Relaxed structures from a DFT study of Nb on In's site in InP (F-43m)

They can include metastable forms, forms that only their symmetry keeps from distorting, and reference structures, such as a clean host or a free molecule. Many lattices were held, and may come from another functional.

A supercell with the defect (31 In, 1 Nb and 32 P atoms, charge +2), relaxed in r2SCAN:
64
Lattice="0 11.8937 0 -11.8937 0 0 0 0 11.8937" pbc="T T T"
In -5.947 0 0
Nb 0 0 0.001
In -2.985 2.985 0.039
In -5.947 5.946 0.001
In 0 5.947 0
In -8.909 8.908 0.038
P -10.499 1.396 1.396
P -1.396 10.498 1.396
P -4.468 1.483 1.484
P -7.445 4.448 1.488
P -1.484 4.468 1.484
P -10.41 7.425 1.484
P -4.449 7.444 1.488
P -7.426 10.41 1.483
In -2.986 0.037 2.986
In -5.947 2.978 2.979
In -0.039 2.985 2.986
In -8.915 5.946 2.979
In -2.98 5.946 2.98
In -11.856 8.908 2.986
In -5.947 8.914 2.979
In -8.909 11.854 2.985
P -7.445 1.486 4.449
P -10.407 4.448 4.449
P -1.488 7.444 4.449
P -4.449 10.405 4.449
P -1.484 1.483 4.468
P -4.462 4.461 4.462
P -7.433 7.431 4.462
P -10.411 10.41 4.468
In -5.947 -0.001 5.947
In 0 0 5.947
In -8.915 2.978 5.947
In -2.98 2.978 5.947
In -5.947 5.946 5.947
In -0.001 5.946 5.948
In -8.915 8.914 5.947
In -2.979 8.914 5.947
P -10.41 1.483 7.426
P -4.449 1.486 7.445
P -1.488 4.448 7.446
P -7.432 4.46 7.433
P -10.407 7.444 7.445
P -4.462 7.431 7.433
P -7.445 10.405 7.445
P -1.483 10.409 7.426
In -8.909 0.037 8.909
In -11.855 2.985 8.909
In -5.947 2.978 8.915
In -8.914 5.946 8.915
In -2.979 5.946 8.915
In -5.947 8.914 8.915
In -0.038 8.908 8.909
In -2.985 11.854 8.909
P -7.426 1.483 10.41
P -4.449 4.448 10.407
P -10.41 4.468 10.411
P -7.445 7.444 10.407
P -1.484 7.426 10.411
P -4.468 10.41 10.411
P -1.395 1.395 10.498
P -10.498 10.498 10.499
In -8.909 2.985 11.855
In -2.986 8.908 11.857

A supercell with the defect (107 In, 1 Nb and 108 P atoms, charge +2), relaxed in r2SCAN:
216
Lattice="0 17.8406 0 -17.8406 0 0 0 0 17.8406" pbc="T T T"
In -11.867 0 0
In -5.974 0 0
Nb 0 0 0
In -8.92 2.978 0
In -2.986 2.986 0.042
In -5.94 5.94 0.004
In 0 5.974 0
In -14.862 8.92 0
In -8.92 8.92 0
In -2.978 8.92 0
In -11.901 11.901 0.004
In 0 11.867 0
In -14.854 14.854 0.042
In -8.92 14.862 0
P -16.447 1.393 1.393
P -1.393 16.447 1.393
P -10.401 1.489 1.489
P -4.474 1.482 1.482
P -13.399 4.442 1.49
P -7.433 4.461 1.485
P -1.482 4.474 1.482
P -16.352 7.44 1.489
P -10.413 7.428 1.484
P -4.461 7.433 1.485
P -13.38 10.407 1.485
P -7.428 10.413 1.484
P -1.489 10.401 1.489
P -16.358 13.367 1.482
P -10.407 13.38 1.485
P -4.442 13.399 1.49
P -13.367 16.358 1.482
P -7.44 16.352 1.489
In -8.92 0 2.978
In -2.986 0.041 2.986
In -11.887 2.971 2.971
In -5.958 2.984 2.984
In -0.041 2.986 2.986
In -8.922 5.949 2.975
In -14.869 5.953 2.971
In -2.984 5.958 2.984
In -11.891 8.919 2.975
In -5.949 8.922 2.975
In 0 8.92 2.978
In -14.856 11.882 2.984
In -8.919 11.891 2.975
In -2.971 11.887 2.971
In -17.799 14.854 2.986
In -11.882 14.856 2.984
In -5.953 14.869 2.971
In -14.854 17.799 2.986
P -13.399 1.49 4.442
P -16.351 4.442 4.442
P -1.49 13.399 4.442
P -4.442 16.351 4.442
P -7.433 1.485 4.461
P -1.482 1.482 4.474
P -10.409 4.458 4.458
P -4.462 4.462 4.462
P -13.382 7.431 4.458
P -7.434 7.434 4.459
P -1.485 7.433 4.461
P -16.355 10.407 4.461
P -10.406 10.406 4.459
P -4.458 10.409 4.458
P -13.379 13.379 4.462
P -7.431 13.382 4.458
P -16.358 16.358 4.474
P -10.407 16.355 4.461
In -5.94 0.004 5.94
In -8.922 2.975 5.949
In -11.893 5.948 5.948
In -0.004 5.94 5.94
In -14.866 8.919 5.949
In -8.92 8.92 5.949
In -2.975 8.922 5.949
In -17.837 11.901 5.94
In -5.948 11.893 5.948
In -8.919 14.866 5.949
In -11.901 17.837 5.94
In 0 0 5.974
In -14.869 2.971 5.953
In -2.984 2.984 5.958
In -5.951 5.951 5.951
In -11.889 11.889 5.951
In -14.856 14.856 5.958
In -2.971 14.869 5.953
P -16.352 1.489 7.44
P -10.413 1.484 7.428
P -4.461 1.485 7.433
P -13.382 4.458 7.431
P -7.434 4.459 7.434
P -1.485 4.461 7.433
P -16.357 7.428 7.428
P -10.407 7.433 7.433
P -4.459 7.434 7.434
P -13.381 10.406 7.434
P -7.433 10.407 7.433
P -1.484 10.413 7.428
P -16.355 13.38 7.433
P -10.406 13.381 7.434
P -4.458 13.382 7.431
P -13.38 16.355 7.433
P -7.428 16.357 7.428
P -1.489 16.352 7.44
In -14.862 0 8.92
In -8.92 0 8.92
In -2.978 0 8.92
In -11.891 2.975 8.919
In -5.949 2.975 8.922
In 0 2.978 8.92
In -14.866 5.949 8.919
In -8.92 5.949 8.92
In -2.975 5.949 8.922
In -11.892 8.92 8.92
In -5.949 8.92 8.92
In 0 8.92 8.92
In -14.866 11.891 8.922
In -8.92 11.892 8.92
In -2.975 11.891 8.919
In -11.891 14.866 8.922
In -5.949 14.866 8.919
In 0 14.862 8.92
P -13.38 1.485 10.407
P -7.428 1.484 10.413
P -1.489 1.489 10.401
P -16.355 4.461 10.407
P -10.406 4.459 10.406
P -4.458 4.458 10.409
P -13.381 7.434 10.406
P -7.433 7.433 10.407
P -1.484 7.428 10.413
P -16.357 10.413 10.413
P -10.407 10.407 10.407
P -4.459 10.406 10.406
P -13.382 13.382 10.409
P -7.434 13.381 10.406
P -1.485 13.38 10.407
P -16.352 16.352 10.401
P -10.413 16.357 10.413
P -4.461 16.355 10.407
In -11.901 0.004 11.901
In 0 0 11.867
In -14.856 2.984 11.882
In -8.919 2.975 11.891
In -2.971 2.971 11.887
In -17.837 5.94 11.901
In -5.948 5.948 11.893
In -11.889 5.951 11.889
In -14.866 8.922 11.891
In -8.92 8.92 11.892
In -2.975 8.919 11.891
In -11.893 11.893 11.893
In -5.951 11.889 11.889
In -0.004 11.901 11.901
In -14.869 14.869 11.887
In -8.922 14.866 11.891
In -2.984 14.856 11.882
In -5.94 17.837 11.901
P -16.358 1.482 13.367
P -10.407 1.485 13.38
P -4.442 1.49 13.399
P -1.49 4.442 13.399
P -13.379 4.462 13.379
P -7.431 4.458 13.382
P -16.355 7.433 13.38
P -10.406 7.434 13.381
P -4.458 7.431 13.382
P -13.382 10.409 13.382
P -7.434 10.406 13.381
P -1.485 10.407 13.38
P -16.351 13.399 13.399
P -10.409 13.382 13.382
P -4.462 13.379 13.379
P -13.399 16.351 13.399
P -7.433 16.355 13.38
P -1.482 16.358 13.367
In -14.854 0.041 14.854
In -8.92 0 14.862
In -17.799 2.986 14.854
In -11.882 2.984 14.856
In -5.953 2.971 14.869
In -8.919 5.949 14.866
In -14.856 5.958 14.856
In -2.971 5.953 14.869
In -11.891 8.922 14.866
In -5.949 8.919 14.866
In 0 8.92 14.862
In -14.869 11.887 14.869
In -8.922 11.891 14.866
In -2.984 11.882 14.856
In -11.887 14.869 14.869
In -5.958 14.856 14.856
In -0.041 14.854 14.854
In -2.986 17.799 14.854
P -1.393 1.393 16.447
P -13.367 1.482 16.358
P -7.44 1.489 16.352
P -4.442 4.442 16.351
P -16.358 4.474 16.358
P -10.407 4.461 16.355
P -13.38 7.433 16.355
P -7.428 7.428 16.357
P -1.489 7.44 16.352
P -16.352 10.401 16.352
P -10.413 10.413 16.357
P -4.461 10.407 16.355
P -13.399 13.399 16.351
P -7.433 13.38 16.355
P -1.482 13.367 16.358
P -16.447 16.447 16.447
P -10.401 16.352 16.352
P -4.474 16.358 16.358
In -14.854 2.986 17.799
In -11.901 5.94 17.837
In -5.94 11.901 17.837
In -2.986 14.854 17.799

A supercell with the defect (31 In, 1 Nb and 32 P atoms, charge +2), relaxed in HSE06 with r2SCAN's correction to the forces for the k-mesh:
64
Lattice="0 11.8446 0 -11.8446 0 0 0 0 11.8446" pbc="T T T"
In -5.923 -0.001 0.001
Nb -0.001 0 0.001
In -2.976 2.975 0.044
In -5.922 5.922 0.001
In -0.001 5.922 0.001
In -8.87 8.869 0.043
P -10.453 1.393 1.39
P -1.391 10.454 1.391
P -4.45 1.478 1.477
P -7.414 4.431 1.479
P -1.477 4.452 1.477
P -10.366 7.395 1.477
P -4.429 7.415 1.48
P -7.393 10.368 1.476
In -2.976 0.04 2.975
In -5.924 2.966 2.968
In -0.044 2.975 2.977
In -8.878 5.921 2.968
In -2.968 5.923 2.968
In -11.805 8.87 2.975
In -5.922 8.877 2.967
In -8.871 11.801 2.976
P -7.414 1.482 4.429
P -1.477 1.478 4.45
P -10.363 4.431 4.429
P -4.442 4.444 4.442
P -7.401 7.403 4.442
P -1.48 7.415 4.429
P -10.367 10.368 4.45
P -4.429 10.365 4.429
In -0.001 -0.001 5.923
In -8.878 2.966 5.922
In -2.968 2.966 5.924
In -5.923 5.922 5.923
In -0.001 5.922 5.923
In -8.878 8.877 5.924
In -2.967 8.877 5.922
In -5.923 11.843 5.923
P -10.366 1.478 7.393
P -4.429 1.482 7.414
P -7.401 4.444 7.4
P -1.479 4.431 7.414
P -10.363 7.415 7.414
P -4.442 7.403 7.401
P -7.413 10.365 7.413
P -1.476 10.368 7.393
In -8.87 0.04 8.87
In -11.803 2.975 8.87
In -5.922 2.966 8.879
In -8.878 5.922 8.878
In -2.968 5.921 8.878
In -5.924 8.877 8.878
In -0.042 8.869 8.871
In -2.976 11.801 8.87
P -7.394 1.478 10.366
P -4.429 4.431 10.363
P -10.366 4.452 10.366
P -7.413 7.415 10.363
P -1.477 7.395 10.367
P -4.45 10.368 10.367
P -1.39 1.392 10.453
P -10.453 10.455 10.453
In -8.87 2.975 11.803
In -2.975 8.87 11.805

A supercell with the defect (31 In, 1 Nb and 32 P atoms, charge +2), relaxed in PBEsol with r2SCAN's correction to the forces for the k-mesh:
64
Lattice="0 11.8636 0 -11.8636 0 0 0 0 11.8636" pbc="T T T"
In -5.932 0.001 -0.001
Nb 0.001 0.002 -0.001
In -2.974 2.973 0.035
In -5.933 5.931 0.001
In 0.001 5.932 0.001
In -8.891 8.89 0.034
P -10.473 1.392 1.388
P -1.384 10.481 1.384
P -4.454 1.48 1.478
P -7.425 4.439 1.484
P -1.477 4.458 1.477
P -10.383 7.41 1.478
P -4.437 7.427 1.484
P -7.406 10.387 1.476
In -2.976 0.032 2.976
In -5.932 2.968 2.972
In -0.036 2.974 2.975
In -8.895 5.931 2.972
In -2.973 5.927 2.973
In -11.831 8.888 2.976
In -5.938 8.891 2.973
In -8.891 11.829 2.973
P -7.426 1.484 4.436
P -10.38 4.438 4.437
P -4.45 4.449 4.45
P -1.484 7.427 4.437
P -4.437 10.379 4.437
P -1.478 1.48 4.455
P -7.414 7.413 4.45
P -10.383 10.386 4.454
In -5.933 -0.001 5.933
In 0.001 0 5.932
In -8.893 2.97 5.934
In -2.972 2.968 5.933
In -5.932 5.931 5.932
In -0.001 5.931 5.933
In -8.896 8.892 5.932
In -2.973 8.89 5.937
P -10.382 1.481 7.406
P -4.437 1.484 7.426
P -1.484 4.439 7.425
P -7.411 4.452 7.411
P -10.38 7.427 7.426
P -4.45 7.413 7.415
P -7.425 10.38 7.425
P -1.476 10.387 7.406
In -8.89 0.032 8.89
In -11.83 2.974 8.89
In -5.934 2.971 8.893
In -8.893 5.929 8.893
In -2.971 5.932 8.896
In -5.932 8.892 8.896
In -0.034 8.89 8.891
In -2.974 11.829 8.89
P -7.406 1.481 10.382
P -4.437 4.438 10.379
P -10.383 4.458 10.383
P -7.425 7.427 10.379
P -1.477 7.41 10.384
P -4.454 10.386 10.383
P -1.388 1.391 10.472
P -10.473 10.476 10.473
In -8.89 2.974 11.83
In -2.976 8.888 11.831
